Relaxed structures: GeSiO4

Hydrostatic pressure was applied to GeSiO4. The atoms and the lattice relaxed at each pressure.

GeSiO4 (P321), unstable to distortion according to a learned potential, relaxed in SCAN (VASP):
{"group": "P321", "cell": {"a": 5.1, "c": 8.878}, "sites": [["Ge", "2d", "1/3", "2/3", 0.4334], ["O", "2d", "1/3", "2/3", 0.2402], ["O", "3e", 0, 0.4283, 0], ["O", "3f", 0, 0.641, 0.5], ["Si", "2d", "1/3", "2/3", 0.0598]]}

GeSiO4 (P321), at 3 GPa, relaxed in r2SCAN (VASP):
{"group": "P321", "cell": {"a": 4.943, "c": 8.86}, "sites": [["Ge", "2d", "1/3", "2/3", 0.433], ["O", "2d", "1/3", "2/3", 0.2404], ["O", "3e", 0, 0.3952, 0], ["O", "3f", 0, 0.6603, 0.5], ["Si", "2d", "1/3", "2/3", 0.0604]]}

GeSiO4 (P321), at 3 GPa, relaxed in PBEsol (Quantum ESPRESSO):
{"group": "P321", "cell": {"a": 4.934, "c": 8.885}, "sites": [["Ge", "2d", "1/3", "2/3", 0.4333], ["O", "2d", "1/3", "2/3", 0.2406], ["O", "3e", 0, 0.3887, 0], ["O", "3f", 0, 0.6648, 0.5], ["Si", "2d", "1/3", "2/3", 0.0604]]}

GeSiO4 (P321), at 3 GPa, relaxed in SCAN (VASP):
{"group": "P321", "cell": {"a": 4.926, "c": 8.856}, "sites": [["Ge", "2d", "1/3", "2/3", 0.4321], ["O", "2d", "1/3", "2/3", 0.2396], ["O", "3e", 0, 0.3934, 0], ["O", "3f", 0, 0.6612, 0.5], ["Si", "2d", "1/3", "2/3", 0.0599]]}

GeSiO4 (P321), at 6 GPa, relaxed in r2SCAN (VASP):
{"group": "P321", "cell": {"a": 4.836, "c": 8.827}, "sites": [["Ge", "2d", "1/3", "2/3", 0.4324], ["O", "2d", "1/3", "2/3", 0.2401], ["O", "3e", 0, 0.3775, 0], ["O", "3f", 0, 0.6717, 0.5], ["Si", "2d", "1/3", "2/3", 0.0603]]}

GeSiO4 (P321), at 6 GPa, relaxed in PBEsol (Quantum ESPRESSO):
{"group": "P321", "cell": {"a": 4.825, "c": 8.85}, "sites": [["Ge", "2d", "1/3", "2/3", 0.4326], ["O", "2d", "1/3", "2/3", 0.2402], ["O", "3e", 0, 0.3711, 0], ["O", "3f", 0, 0.6763, 0.5], ["Si", "2d", "1/3", "2/3", 0.0602]]}

GeSiO4 (P321), at 6 GPa, relaxed in SCAN (VASP):
{"group": "P321", "cell": {"a": 4.818, "c": 8.831}, "sites": [["Ge", "2d", "1/3", "2/3", 0.431], ["O", "2d", "1/3", "2/3", 0.2391], ["O", "3e", 0, 0.3758, 0], ["O", "3f", 0, 0.6721, 0.5], ["Si", "2d", "1/3", "2/3", 0.0599]]}

GeSiO4 (P321), at 9 GPa, relaxed in r2SCAN (VASP):
{"group": "P321", "cell": {"a": 4.758, "c": 8.793}, "sites": [["Ge", "2d", "1/3", "2/3", 0.4319], ["O", "2d", "1/3", "2/3", 0.2398], ["O", "3e", 0, 0.3656, 0], ["O", "3f", 0, 0.6794, 0.5], ["Si", "2d", "1/3", "2/3", 0.0601]]}

GeSiO4 (P321), at 9 GPa, relaxed in PBEsol (Quantum ESPRESSO):
{"group": "P321", "cell": {"a": 4.746, "c": 8.813}, "sites": [["Ge", "2d", "1/3", "2/3", 0.4321], ["O", "2d", "1/3", "2/3", 0.2399], ["O", "3e", 0, 0.3593, 0], ["O", "3f", 0, 0.6839, 0.5], ["Si", "2d", "1/3", "2/3", 0.0599]]}

GeSiO4 (P321), at 9 GPa, relaxed in SCAN (VASP):
{"group": "P321", "cell": {"a": 4.751, "c": 8.782}, "sites": [["Ge", "2d", "1/3", "2/3", 0.4313], ["O", "2d", "1/3", "2/3", 0.2392], ["O", "3e", 0, 0.3654, 0], ["O", "3f", 0, 0.6795, 0.5], ["Si", "2d", "1/3", "2/3", 0.0597]]}
